Computed properties of InGa2Al2P2As3 (Pm)

InGa2Al2P2As3 was built from Ga3Al2P2As3 (R3m; itself made from GaAs by substitution) by replacing 33.3% of the Ga by In in an ordered pattern.

Method
Structure relaxed by PBEsol in the program VASP. Also run on that structure: the hybrid PBE0 (VASP). Relaxed separately: the machine-learned potential PET-OMAD-S.

Computing times, on virtual CPUs of a shared server
Method | k-points | One run
PBEsol (VASP) | 5×3×1 | not given
r2SCAN (GPAW) | 5×3×1 | 7.3 min on 4 CPUs
PBE0 (VASP) | 3×2×1 | not given
PET-OMAD-S | n/a | under 1 s on 1 CPU
One run is the wall time to compute the 20-atom cell from scratch, at fixed geometry with those k-points, plus any analysis of its bands, orbitals and charges, which differs between methods.

The formation energy's elemental references include orthorhombic P.

Structure
The crystal is monoclinic (Pm). Its primitive cell in extended XYZ format, in Å:
20
Lattice="2.0064 -3.4753 0 6.0069 3.4681 -0.0024 1.9974 1.1532 16.3291" pbc="T T T"
Al 4.001 -0.007 0.047
Al 6.009 3.469 0.044
Al 6.036 1.168 6.613
Al 1.983 1.145 6.525
P 3.996 -0.01 7.222
P 6.025 3.479 7.336
P 6.106 1.208 4.258
P 3.91 -2.376 4.16
In 5.999 -1.17 12.957
In 6.01 -1.164 3.415
Ga 8.016 2.311 13.032
Ga 3.975 -0.022 9.596
Ga 6.026 3.479 9.696
Ga 1.996 -1.164 3.379
As 6.081 1.194 13.938
As 1.927 1.112 13.918
As 3.989 2.303 10.366
As 8.014 2.31 10.56
As 4.003 2.311 0.813
As 1.999 -1.163 0.898

Properties
Band gap (eV): PBEsol gives 0.74, PBE0 gives 2.40
Formation energy (eV/atom): PBEsol gives −0.353, PET-OMAD-S gives −0.357
Volume per atom (Å³): PBEsol gives 22.73, PET-OMAD-S gives 22.75
Bulk modulus (GPa): PET-OMAD-S gives 68

In PBEsol the gap is direct in this ordered cell; the valence edge is mainly As p; the conduction edge is mainly Ga s and As s. The tight-binding model GFN1-xTB has no result, as it failed a test of convergence.

Stability
At 0 K, PET-OMAD-S finds no imaginary vibration in a supercell of 80 atoms.